Relaxed structures: ZnSnSb2

Biaxial strain was applied to ZnSnSb2 in the (001) plane. Positive strain is tensile. The atoms and the rest of the lattice relaxed, so that the only stress is the imposed one.

ZnSnSb2 (I-42d), -1.2% biaxial strain in the (001) plane, relaxed in PBEsol (VASP):
{"group": "I-42d", "cell": {"a": 6.202, "c": 12.773}, "sites": [["Sb", "8d", 0.2209, 0.75, 0.125], ["Sn", "4b", 0, 0, 0.5], ["Zn", "4a", 0, 0, 0]]}

ZnSnSb2 (I-42d), +1.2% biaxial strain in the (001) plane, relaxed in PBEsol (VASP):
{"group": "I-42d", "cell": {"a": 6.352, "c": 12.458}, "sites": [["Sb", "8d", 0.223, 0.75, 0.125], ["Sn", "4b", 0, 0, 0.5], ["Zn", "4a", 0, 0, 0]]}

ZnSnSb2 (I-42d), +2.4% biaxial strain in the (001) plane, relaxed in PBEsol (VASP):
{"group": "I-42d", "cell": {"a": 6.427, "c": 12.301}, "sites": [["Sb", "8d", 0.224, 0.75, 0.125], ["Sn", "4b", 0, 0, 0.5], ["Zn", "4a", 0, 0, 0]]}

ZnSnSb2 (I-42d), +2.4% biaxial strain in the (001) plane, other dimensions held, relaxed in PBEsol (VASP):
{"group": "I-42d", "cell": {"a": 6.427, "c": 12.619}, "sites": [["Sb", "8d", 0.2242, 0.75, 0.125], ["Sn", "4b", 0, 0, 0.5], ["Zn", "4a", 0, 0, 0]]}
